Relaxed structures: SrMnTeO6

One point defect at a time was put into SrMnTeO6: O interstitial; Sr interstitial; Kr interstitial. The perfect cell has 27 atoms. Its lattice was held, and the atoms relaxed.

A neutral O interstitial in SrMnTeO6 (P312), 27-atom cell, spin-polarized, relaxed in HSE06:
28
Lattice="-2.5302 4.3825 5.4321 -2.5302 -4.3825 5.4321 5.0604 0 5.4321" pbc="T T T"
O -1.035 -1.644 3.763
O 1.835 -0.014 3.827
O -1.005 1.639 3.76
Sr -0.078 -0.013 5.455
Sr 4.919 0.028 5.465
O -1.635 -2.743 7.094
O 0.891 -1.665 7.114
O -2.018 -0.005 7.086
O 3.031 -0.023 7.099
O 0.866 1.676 7.115
O -1.602 2.782 7.07
Mn -2.6 -1.517 8.105
Te -2.587 1.535 8.075
Te -0.063 -2.925 8.196
Mn 2.44 -1.455 8.174
Te 2.445 1.449 8.172
Mn -0.051 2.929 8.195
O -3.305 -0.028 9.15
O -1.071 -1.656 9.196
O 1.836 -0.021 9.237
O -1.041 1.661 9.186
O 1.498 -2.665 9.274
O 1.478 2.688 9.269
O -2.815 0.002 10.481
Sr -0.218 0.002 10.859
O 0.886 -1.674 12.522
O 0.857 1.678 12.511
O -1.855 -0.022 12.7

A neutral O interstitial in SrMnTeO6 (P312), 27-atom cell, spin-polarized, relaxed in PBEsol:
28
Lattice="-2.5388 4.3974 5.3856 -2.5388 -4.3974 5.3856 5.0776 0 5.3856" pbc="T T T"
O -0.991 1.644 3.744
O -1.055 -1.637 3.751
O 1.834 -0.027 3.813
Sr -0.078 -0.014 5.408
Sr 4.937 0.031 5.417
O -1.649 -2.748 6.997
O 0.904 -1.661 7.026
O -2.026 -0.022 6.995
O 3.041 -0.034 7.013
O 0.852 1.686 7.038
O -1.589 2.803 6.983
Mn -2.61 -1.523 8.025
Te -2.596 1.546 7.995
Te -0.065 -2.933 8.122
Mn 2.449 -1.46 8.102
Te 2.451 1.453 8.106
Mn -0.052 2.938 8.133
O -1.093 -1.651 9.134
O -3.32 -0.053 9.098
O -1.036 1.676 9.137
O 1.515 -2.666 9.215
O 1.835 -0.036 9.181
O 1.47 2.701 9.223
O -2.81 -0.012 10.422
Sr -0.211 0.004 10.762
O 0.894 -1.662 12.395
O 0.84 1.696 12.375
O -1.843 -0.04 12.584

A neutral O interstitial in SrMnTeO6 (P312), 27-atom cell, spin-polarized, relaxed in r2SCAN:
28
Lattice="-2.5403 4.4 5.421 -2.5403 -4.4 5.421 5.0807 0 5.421" pbc="T T T"
O -1.043 -1.648 3.766
O 1.84 -0.015 3.828
O -1.007 1.644 3.761
Sr -0.078 -0.013 5.444
Sr 4.935 0.029 5.451
O -1.605 2.796 7.044
O -1.641 -2.754 7.062
O 0.896 -1.671 7.085
O -2.027 -0.006 7.059
O 3.041 -0.024 7.073
O 0.867 1.684 7.091
Mn -2.612 -1.522 8.085
Te -2.597 1.543 8.056
Te -0.065 -2.936 8.176
Mn 2.449 -1.461 8.157
Te 2.453 1.454 8.157
Mn -0.052 2.94 8.18
O -3.329 -0.035 9.139
O -1.079 -1.66 9.185
O 1.841 -0.023 9.229
O -1.045 1.67 9.18
O 1.503 -2.672 9.265
O 1.481 2.696 9.266
O -2.814 -0.003 10.479
Sr -0.205 0.002 10.836
O 0.889 -1.677 12.485
O 0.857 1.688 12.473
O -1.852 -0.025 12.671

A neutral O interstitial in SrMnTeO6 (P312), 27-atom cell, spin-polarized, relaxed in r2SCAN+rVV10:
28
Lattice="-2.5337 4.3885 5.3793 -2.5337 -4.3885 5.3793 5.0674 0 5.3793" pbc="T T T"
O -1.042 -1.645 3.746
O -1.003 1.642 3.739
O 1.833 -0.016 3.807
Sr -0.079 -0.013 5.402
Sr 4.919 0.028 5.406
O -1.638 -2.748 6.997
O 0.895 -1.667 7.021
O -2.022 -0.007 6.992
O 3.033 -0.025 7.01
O 0.862 1.68 7.029
O -1.599 2.792 6.981
Mn -2.606 -1.517 8.019
Te -2.591 1.539 7.992
Te -0.065 -2.928 8.113
Mn 2.442 -1.458 8.094
Te 2.447 1.451 8.094
Mn -0.052 2.932 8.119
O -1.078 -1.653 9.12
O -3.327 -0.035 9.068
O -1.042 1.664 9.117
O 1.498 -2.66 9.205
O 1.836 -0.024 9.168
O 1.475 2.685 9.207
O -2.803 -0.004 10.408
Sr -0.195 0.001 10.752
O 0.886 -1.672 12.378
O 0.853 1.684 12.367
O -1.836 -0.026 12.576

A neutral Sr interstitial in SrMnTeO6 (P312), 27-atom cell, spin-polarized, relaxed in HSE06 (doubtful: the result may have an error that comes from the set-up or the analysis):
28
Lattice="-2.5302 4.3825 5.4321 -2.5302 -4.3825 5.4321 5.0604 0 5.4321" pbc="T T T"
O 1.849 0.138 3.806
O -0.894 1.84 3.812
O -0.826 -1.761 3.92
Sr -2.079 -4.122 5.433
Sr 2.659 -1.386 5.432
Sr -0.23 0.228 5.38
O 1.267 1.571 6.843
O -1.553 2.694 6.916
O -1.489 -2.613 7.105
O -1.819 -0.005 7.09
O 1.03 -1.533 7.219
O 3.394 -0.046 7.313
Mn 0.063 2.93 7.86
Mn -2.435 -1.406 8.148
Te -2.46 1.479 8.103
Te 2.625 1.515 8.148
Te 0.051 -2.871 8.194
Mn 2.569 -1.412 8.435
O 1.657 2.961 8.982
O -0.815 1.657 9.08
O -0.914 -1.573 9.207
O -3.01 0.017 9.191
O 1.557 -2.693 9.381
O 1.996 0.312 9.454
Sr 0.083 -0.312 10.916
O -1.937 0.167 12.376
O 1.147 -1.694 12.484
O 1.045 1.533 12.489

A neutral Sr interstitial in SrMnTeO6 (P312), 27-atom cell, spin-polarized, relaxed in PBEsol (doubtful: the result may have an error that comes from the set-up or the analysis):
28
Lattice="-2.5388 4.3974 5.3856 -2.5388 -4.3974 5.3856 5.0776 0 5.3856" pbc="T T T"
O 1.837 0.12 3.775
O -0.893 1.863 3.808
O -0.843 -1.769 3.923
Sr -0.225 0.223 5.331
Sr -2.094 -4.141 5.385
Sr 2.67 -1.389 5.386
O 1.263 1.583 6.756
O -1.549 2.705 6.825
O -1.497 -2.606 7.014
O -1.835 -0.018 7.003
O 1.048 -1.514 7.159
O 3.425 -0.067 7.257
Mn 0.065 2.939 7.769
Te -2.471 1.483 8.033
Te 0.049 -2.881 8.124
Mn -2.443 -1.411 8.078
Te 2.635 1.521 8.078
Mn 2.578 -1.413 8.388
O 1.655 2.999 8.901
O -0.786 1.664 8.996
O -3.005 0.006 9.142
O -0.932 -1.579 9.153
O 1.568 -2.693 9.332
O 2.003 0.301 9.4
Sr 0.081 -0.306 10.826
O -1.954 0.153 12.234
O 1.167 -1.705 12.349
O 1.022 1.532 12.382

A neutral Sr interstitial in SrMnTeO6 (P312), 27-atom cell, spin-polarized, relaxed in r2SCAN (doubtful: the result may have an error that comes from the set-up or the analysis):
28
Lattice="-2.5403 4.4 5.421 -2.5403 -4.4 5.421 5.0807 0 5.421" pbc="T T T"
O 1.85 0.133 3.791
O -0.9 1.857 3.821
O -0.826 -1.775 3.935
Sr -2.098 -4.145 5.42
Sr 2.672 -1.391 5.421
Sr -0.224 0.22 5.37
O 1.276 1.575 6.817
O -1.56 2.699 6.887
O -1.496 -2.617 7.075
O -1.834 -0.008 7.064
O 1.031 -1.527 7.201
O 3.422 -0.052 7.309
Mn 0.066 2.94 7.827
Mn -2.445 -1.412 8.131
Te -2.47 1.482 8.09
Te 2.639 1.524 8.132
Te 0.048 -2.88 8.173
Mn 2.579 -1.412 8.437
O 1.667 2.989 8.955
O -0.805 1.656 9.059
O -0.923 -1.583 9.198
O -3.013 0.013 9.188
O 1.558 -2.698 9.376
O 2.002 0.317 9.446
Sr 0.079 -0.304 10.894
O -1.951 0.17 12.329
O 1.158 -1.708 12.443
O 1.039 1.536 12.474

A neutral Sr interstitial in SrMnTeO6 (P312), 27-atom cell, spin-polarized, relaxed in r2SCAN+rVV10 (doubtful: the result may have an error that comes from the set-up or the analysis):
28
Lattice="-2.5337 4.3885 5.3793 -2.5337 -4.3885 5.3793 5.0674 0 5.3793" pbc="T T T"
O 1.834 0.125 3.75
O -0.899 1.859 3.805
O -0.821 -1.776 3.926
Sr -0.217 0.21 5.329
Sr -2.104 -4.14 5.379
Sr 2.671 -1.384 5.379
O 1.279 1.564 6.75
O -1.562 2.688 6.821
O -1.49 -2.602 7.006
O -1.836 -0.008 7
O 1.028 -1.51 7.148
O 3.429 -0.056 7.263
Mn 0.067 2.932 7.749
Te -2.464 1.476 8.033
Te 0.047 -2.871 8.105
Mn -2.439 -1.408 8.069
Te 2.636 1.522 8.069
Mn 2.573 -1.407 8.388
O 1.666 2.997 8.875
O -0.792 1.645 8.987
O -0.924 -1.584 9.137
O -2.997 0.01 9.133
O 1.547 -2.694 9.316
O 1.994 0.324 9.387
Sr 0.074 -0.293 10.81
O -1.95 0.175 12.213
O 1.16 -1.709 12.333
O 1.023 1.527 12.39

A neutral Kr interstitial in SrMnTeO6 (P312), 27-atom cell, spin-polarized, relaxed in HSE06:
28
Lattice="-2.5302 4.3825 5.4321 -2.5302 -4.3825 5.4321 5.0604 0 5.4321" pbc="T T T"
O -0.81 1.515 3.355
O -1.085 -1.752 3.78
O 1.927 0.122 3.876
Sr -0.025 -0.19 5.36
O -1.487 -2.73 6.843
O -1.976 0.122 6.844
O 1.035 -1.752 6.94
O 2.975 -0.018 6.939
O 0.76 1.516 7.364
O -1.649 2.969 7.365
Mn -2.555 -1.445 7.793
Te 0.005 -2.888 8.076
Mn 2.505 -1.445 8.076
Te 2.505 1.442 8.076
Te -2.585 1.494 8.076
Mn -0.025 2.937 8.358
O -0.931 -1.414 8.787
O -3.394 -0.054 8.787
O 1.505 -2.565 9.212
O 2.036 -0.018 9.212
O -1.093 1.652 9.308
O 1.622 2.655 9.308
Sr 2.327 -4.264 10.792
Kr -2.556 -1.446 10.792
Sr 0.153 0.118 10.792
O 0.858 -1.728 12.276
O 0.976 1.818 12.371
O -1.717 -0.054 12.796

A neutral Kr interstitial in SrMnTeO6 (P312), 27-atom cell, spin-polarized, relaxed in r2SCAN:
28
Lattice="-2.5403 4.4 5.421 -2.5403 -4.4 5.421 5.0807 0 5.421" pbc="T T T"
O -0.799 1.509 3.335
O -1.097 -1.768 3.788
O 1.941 0.131 3.891
Sr -0.025 -0.191 5.349
O -1.483 -2.739 6.806
O -1.99 0.131 6.807
O 1.047 -1.768 6.91
O 2.975 -0.021 6.91
O 0.749 1.509 7.362
O -1.66 2.999 7.363
Mn -2.565 -1.451 7.758
Te 0.008 -2.898 8.059
Mn 2.515 -1.451 8.059
Te 2.515 1.444 8.059
Te -2.598 1.502 8.059
Mn -0.025 2.949 8.36
O -0.931 -1.402 8.757
O -3.425 -0.06 8.756
O 1.507 -2.564 9.209
O 2.056 -0.021 9.209
O -1.107 1.66 9.312
O 1.632 2.657 9.312
Sr 2.336 -4.28 10.77
Kr -2.566 -1.451 10.77
Sr 0.154 0.119 10.77
O 0.858 -1.743 12.227
O 0.983 1.836 12.331
O -1.706 -0.06 12.783

A neutral Kr interstitial in SrMnTeO6 (P312), 27-atom cell, spin-polarized, relaxed in r2SCAN+rVV10:
{"group": "R32", "cell": {"a": 8.777, "c": 16.138}, "sites": [["Kr", "3b", 0, 0, 0.5], ["Mn", "3a", 0, 0, 0], ["Mn", "6c", 0, 0, 0.314], ["O", "18f", 0.0591, 0.1918, 0.9285], ["O", "18f", 0.0749, 0.2179, 0.2553], ["O", "18f", 0.1001, 0.8851, 0.6244], ["Sr", "9e", 0, 0.6436, 0.5], ["Te", "9d", 0, 0.3287, 0]]}
